Computed properties of V4TiC4 (I4/m)

V4TiC4 was built from Ta4MoC4 (I4/m) by replacing Ta by V, then replacing Mo by Ti.

We optimised the atoms and lattice with plane-wave r2SCAN in our DFT code, keeping the symmetry. For comparison we relaxed it with the hybrid HSE06 (our DFT code) and PBEsol (our DFT code).

Computing times, on virtual CPUs of a shared AMD EPYC server
Method | k-points | One run
r2SCAN (our DFT code) | 9×9×9 | 52 s on 1 CPU
PBEsol (our DFT code) | 9×9×9 | 35 s on 1 CPU
revTPSS (VASP) | 9×9×9 | not given
HSE06 (our DFT code) | 9×9×9 | 40 s on 8 CPUs
HSEsol+SOC (our DFT code) | 9×9×9 | 2.3 min on 16 CPUs
One run is the wall time to compute the 9-atom cell from scratch, at fixed geometry with those k-points, plus any analysis of its bands, orbitals and charges, which differs between methods.

The formation energy's elemental references include diamond-cubic C. HSE06 tends to make a metal's bands too wide and its moments too large, so a GGA is often nearer to measurement. The density of states is a broadened average over interpolated bands, and can be 20% or more from the value at the Fermi level itself.

The crystal is tetragonal (I4/m). Its primitive cell in POSCAR format:
V4TiC4
1.0
-3.3275 3.3275 2.0559
3.3275 -3.3275 2.0559
3.3275 3.3275 -2.0559
C Ti V
4 1 4
Direct
0.1021 0.6983 0.8004
0.8979 0.3017 0.1996
0.3017 0.1021 0.4038
0.6983 0.8979 0.5962
0 0 0
0.177 0.3821 0.559
0.823 0.6179 0.441
0.6179 0.177 0.7949
0.3821 0.823 0.2051

Property | Method and value
Formation energy (eV/atom) | r2SCAN gives −0.744, HSE06 gives −0.758, PBEsol gives −0.680
Volume per atom (Å³) | r2SCAN gives 10.12, HSE06 gives 9.89, PBEsol gives 9.89
Bulk modulus (GPa) | PBEsol gives 246
Density of states at E_F (states/eV per atom) | r2SCAN gives 0.55, HSE06 gives 0.40, PBEsol gives 0.57
Shear modulus (GPa) | PBEsol gives 166
Debye temperature from elasticity (K) | PBEsol gives 837

It has no band gap in r2SCAN, and the states at the Fermi level are mainly V d and Ti d. It has none in HSE06 or HSEsol+SOC either. The tight-binding model GFN1-xTB disagrees on the shear modulus, giving 91 GPa.

At 0 K, r2SCAN finds no imaginary vibration at the zone centre.